Relaxed structures: BiFeO3

Biaxial strain was applied to BiFeO3 in the (0001) plane. Positive strain is tensile. The atoms and the rest of the lattice relaxed, so that the only stress is the imposed one.

BiFeO3 (R3c), -1.5% biaxial strain in the (0001) plane, spin-polarized, not the ground state, relaxed in PBEsol:
{"group": "R3c", "cell": {"a": 5.372, "c": 13.59}, "sites": [["Bi", "6a", 0, 0, 0.4914], ["Fe", "6a", 0, 0, 0.2145], ["O", "18b", 0.1157, 0.3439, 0.2903]]}

BiFeO3 (R3c), -1.5% biaxial strain in the (0001) plane, other dimensions held, spin-polarized, not the ground state, relaxed in PBEsol:
{"group": "R3c", "cell": {"a": 5.372, "c": 13.381}, "sites": [["Bi", "6a", 0, 0, 0.4886], ["Fe", "6a", 0, 0, 0.2151], ["O", "18b", 0.114, 0.3439, 0.2911]]}
